Relaxed structures: GaAl3O6

Biaxial strain was applied to GaAl3O6 in the (11-20) plane. Positive strain is tensile. The atoms and the rest of the lattice relaxed, so that the only stress is the imposed one.

GaAl3O6 (R3), -1.5% biaxial strain in the (11-20) plane, relaxed in PBEsol (VASP):
10
Lattice="-3.739 2.5428 2.4392 -0.4948 5.0859 -0.0004 -3.7392 2.5432 -2.44" pbc="T T T"
O -3.261 4.324 -1.669
O -5.783 5.048 -0.986
O -3.437 6.883 -0.786
Al -1.182 1.495 -0.004
Al -2.813 3.602 -0.003
Ga -5.118 6.513 0.008
Al -6.765 8.644 0.001
O -4.492 3.374 0.741
O -2.278 5.104 0.926
O -4.737 5.873 1.767

GaAl3O6 (R3), -0.75% biaxial strain in the (11-20) plane, relaxed in PBEsol (VASP):
10
Lattice="-3.7675 2.5622 2.4276 -0.4985 5.1247 -0.0003 -3.7676 2.5625 -2.4281" pbc="T T T"
O -3.287 4.36 -1.659
O -5.826 5.086 -0.977
O -3.462 6.937 -0.782
Al -1.19 1.511 -0.002
Al -2.836 3.625 -0.002
Ga -5.156 6.569 0.004
Al -6.819 8.706 0
O -4.526 3.396 0.738
O -2.295 5.143 0.92
O -4.772 5.914 1.757

GaAl3O6 (R3), +0.75% biaxial strain in the (11-20) plane, relaxed in PBEsol (VASP):
10
Lattice="-3.8247 2.6013 2.4052 -0.5061 5.2021 0.0006 -3.8243 2.6008 -2.4041" pbc="T T T"
O -3.341 4.431 -1.64
O -5.912 5.163 -0.961
O -3.513 7.045 -0.774
Al -1.205 1.544 0.002
Al -2.884 3.672 0.002
Ga -5.23 6.681 -0.003
Al -6.926 8.829 0.001
O -4.595 3.441 0.734
O -2.327 5.22 0.91
O -4.844 5.997 1.738

GaAl3O6 (R3), +1.5% biaxial strain in the (11-20) plane, relaxed in PBEsol (VASP):
10
Lattice="-3.8534 2.6211 2.3945 -0.5099 5.2408 0.0015 -3.8526 2.6198 -2.3919" pbc="T T T"
O -3.368 4.466 -1.63
O -5.955 5.201 -0.953
O -3.538 7.098 -0.769
Al -1.213 1.561 0.005
Al -2.909 3.695 0.005
Ga -5.266 6.737 -0.006
Al -6.979 8.89 0.002
O -4.629 3.464 0.733
O -2.344 5.258 0.906
O -4.879 6.039 1.728

GaAl3O6 (R3), +1.5% biaxial strain in the (11-20) plane, other dimensions held, relaxed in PBEsol (VASP):
10
Lattice="-3.853 2.6204 2.4162 -0.5099 5.2408 0 -3.853 2.6204 -2.4162" pbc="T T T"
O -3.366 4.465 -1.649
O -5.954 5.201 -0.967
O -3.538 7.097 -0.777
Al -1.214 1.557 0.002
Al -2.907 3.7 0.002
Ga -5.268 6.732 -0.005
Al -6.978 8.894 -0.001
O -4.629 3.465 0.738
O -2.344 5.259 0.915
O -4.88 6.04 1.743
